Relaxed structures: PbCd5S3Se3

In PbCd5S3Se3, every Cd atom was replaced by Mg, Zn or Hg. Each began in the structure of PbCd5S3Se3, and the atoms and the lattice relaxed within its symmetry.

PbCd5S3Se3 (Cm), relaxed in LDA (CP2K):
{"group": "Cm", "cell": {"a": 15.293, "b": 4.239, "c": 10.2, "beta": 101.55}, "sites": [["Cd", "2a", 0.0457, 0, 0.61], ["Cd", "2a", 0.1215, 0, 0.2294], ["Cd", "2a", 0.2154, 0.5, 0.9357], ["Cd", "2a", 0.2771, 0.5, 0.5404], ["Cd", "2a", 0.4036, 0, 0.2858], ["Pb", "2a", 0.4222, 0, 0.9122], ["S", "2a", 0.0353, 0.5, 0.1749], ["S", "2a", 0.331, 0.5, 0.7882], ["S", "2a", 0.4073, 0.5, 0.425], ["Se", "2a", 0.0607, 0.5, 0.766], ["Se", "2a", 0.1799, 0, 0.4861], ["Se", "2a", 0.2521, 0, 0.0945]]}

PbMg5S3Se3 (Cm), relaxed in PBEsol (Quantum ESPRESSO):
{"group": "Cm", "cell": {"a": 14.981, "b": 4.191, "c": 10.038, "beta": 100.4}, "sites": [["Mg", "2a", 0.0488, 0, 0.6024], ["Mg", "2a", 0.1176, 0, 0.2304], ["Mg", "2a", 0.2124, 0.5, 0.9379], ["Mg", "2a", 0.2792, 0.5, 0.5437], ["Mg", "2a", 0.4004, 0, 0.2915], ["Pb", "2a", 0.4225, 0, 0.912], ["S", "2a", 0.0349, 0.5, 0.1853], ["S", "2a", 0.3237, 0.5, 0.7871], ["S", "2a", 0.4094, 0.5, 0.4267], ["Se", "2a", 0.065, 0.5, 0.7563], ["Se", "2a", 0.1858, 0, 0.481], ["Se", "2a", 0.2519, 0, 0.0941]]}

PbZn5S3Se3 (Cm), relaxed in PBEsol (Quantum ESPRESSO):
{"group": "Cm", "cell": {"a": 14.53, "b": 3.952, "c": 9.717, "beta": 102.02}, "sites": [["Pb", "2a", 0.4272, 0, 0.9147], ["S", "2a", 0.0354, 0.5, 0.2021], ["S", "2a", 0.3184, 0.5, 0.7809], ["S", "2a", 0.4063, 0.5, 0.4295], ["Se", "2a", 0.067, 0.5, 0.7504], ["Se", "2a", 0.1846, 0, 0.4807], ["Se", "2a", 0.247, 0, 0.0949], ["Zn", "2a", 0.0509, 0, 0.5968], ["Zn", "2a", 0.1199, 0, 0.2311], ["Zn", "2a", 0.2144, 0.5, 0.9333], ["Zn", "2a", 0.2789, 0.5, 0.5396], ["Zn", "2a", 0.4017, 0, 0.2941]]}

PbZn5S3Se3 (Cm), relaxed in LDA (CP2K):
{"group": "Cm", "cell": {"a": 14.4, "b": 3.913, "c": 9.634, "beta": 101.97}, "sites": [["Pb", "2a", 0.4277, 0, 0.9138], ["S", "2a", 0.0356, 0.5, 0.2018], ["S", "2a", 0.3193, 0.5, 0.7809], ["S", "2a", 0.4061, 0.5, 0.429], ["Se", "2a", 0.0667, 0.5, 0.7516], ["Se", "2a", 0.1841, 0, 0.4814], ["Se", "2a", 0.2473, 0, 0.0954], ["Zn", "2a", 0.0498, 0, 0.5969], ["Zn", "2a", 0.1199, 0, 0.2313], ["Zn", "2a", 0.2151, 0.5, 0.9339], ["Zn", "2a", 0.2788, 0.5, 0.5394], ["Zn", "2a", 0.4013, 0, 0.2928]]}

PbHg5S3Se3 (Cm), relaxed in PBEsol (Quantum ESPRESSO) (doubtful: two programs disagree under PBEsol):
{"group": "Cm", "cell": {"a": 15.45, "b": 4.304, "c": 10.344, "beta": 101.38}, "sites": [["Hg", "2a", 0.0423, 0, 0.6157], ["Hg", "2a", 0.123, 0, 0.2316], ["Hg", "2a", 0.2151, 0.5, 0.9357], ["Hg", "2a", 0.2762, 0.5, 0.5338], ["Hg", "2a", 0.4095, 0, 0.2858], ["Pb", "2a", 0.4161, 0, 0.9147], ["S", "2a", 0.0383, 0.5, 0.1701], ["S", "2a", 0.3311, 0.5, 0.7841], ["S", "2a", 0.4085, 0.5, 0.4237], ["Se", "2a", 0.0596, 0.5, 0.7698], ["Se", "2a", 0.1781, 0, 0.4882], ["Se", "2a", 0.2541, 0, 0.0952]]}

PbHg5S3Se3 (Cm), relaxed in LDA (CP2K):
{"group": "Cm", "cell": {"a": 15.3, "b": 4.257, "c": 10.229, "beta": 101.28}, "sites": [["Hg", "2a", 0.0397, 0, 0.6161], ["Hg", "2a", 0.1232, 0, 0.2341], ["Hg", "2a", 0.2167, 0.5, 0.936], ["Hg", "2a", 0.2757, 0.5, 0.5329], ["Hg", "2a", 0.4089, 0, 0.2823], ["Pb", "2a", 0.4175, 0, 0.9139], ["S", "2a", 0.0392, 0.5, 0.1684], ["S", "2a", 0.3327, 0.5, 0.7837], ["S", "2a", 0.4079, 0.5, 0.4222], ["Se", "2a", 0.0596, 0.5, 0.7715], ["Se", "2a", 0.1769, 0, 0.491], ["Se", "2a", 0.2537, 0, 0.0962]]}

PbZn5S3Se3 (Cm), held on the lattice of PbCd5S3Se3, relaxed in r2SCAN (VASP):
{"group": "Cm", "cell": {"a": 15.566, "b": 4.31, "c": 10.394, "beta": 101.65}, "sites": [["Pb", "2a", 0.4216, 0, 0.8936], ["S", "2a", 0.0388, 0.5, 0.2147], ["S", "2a", 0.3156, 0.5, 0.7858], ["S", "2a", 0.4173, 0.5, 0.4511], ["Se", "2a", 0.0601, 0.5, 0.7268], ["Se", "2a", 0.1928, 0, 0.4781], ["Se", "2a", 0.2036, 0, 0.0447], ["Zn", "2a", 0.0626, 0, 0.5981], ["Zn", "2a", 0.1179, 0, 0.2263], ["Zn", "2a", 0.1918, 0.5, 0.9155], ["Zn", "2a", 0.2786, 0.5, 0.5508], ["Zn", "2a", 0.4509, 0, 0.3627]]}

PbZn5S3Se3 (Cm), held on the lattice of PbCd5S3Se3, relaxed in PBEsol (Quantum ESPRESSO):
{"group": "Cm", "cell": {"a": 15.412, "b": 4.279, "c": 10.287, "beta": 101.56}, "sites": [["Pb", "2a", 0.4203, 0, 0.8967], ["S", "2a", 0.0388, 0.5, 0.2114], ["S", "2a", 0.315, 0.5, 0.7861], ["S", "2a", 0.4166, 0.5, 0.4509], ["Se", "2a", 0.0591, 0.5, 0.7285], ["Se", "2a", 0.1919, 0, 0.4774], ["Se", "2a", 0.207, 0, 0.0457], ["Zn", "2a", 0.0617, 0, 0.599], ["Zn", "2a", 0.1185, 0, 0.2253], ["Zn", "2a", 0.1927, 0.5, 0.915], ["Zn", "2a", 0.2787, 0.5, 0.5498], ["Zn", "2a", 0.4512, 0, 0.3624]]}

PbZn5S3Se3 (Cm), held on the lattice of PbCd5S3Se3, relaxed in LDA (CP2K):
{"group": "Cm", "cell": {"a": 15.293, "b": 4.239, "c": 10.199, "beta": 101.55}, "sites": [["Pb", "2a", 0.4207, 0, 0.8954], ["S", "2a", 0.0394, 0.5, 0.2119], ["S", "2a", 0.3153, 0.5, 0.7857], ["S", "2a", 0.416, 0.5, 0.4504], ["Se", "2a", 0.059, 0.5, 0.7296], ["Se", "2a", 0.1916, 0, 0.4781], ["Se", "2a", 0.2083, 0, 0.0472], ["Zn", "2a", 0.0606, 0, 0.5987], ["Zn", "2a", 0.1187, 0, 0.2263], ["Zn", "2a", 0.1936, 0.5, 0.9158], ["Zn", "2a", 0.279, 0.5, 0.5491], ["Zn", "2a", 0.4496, 0, 0.3601]]}
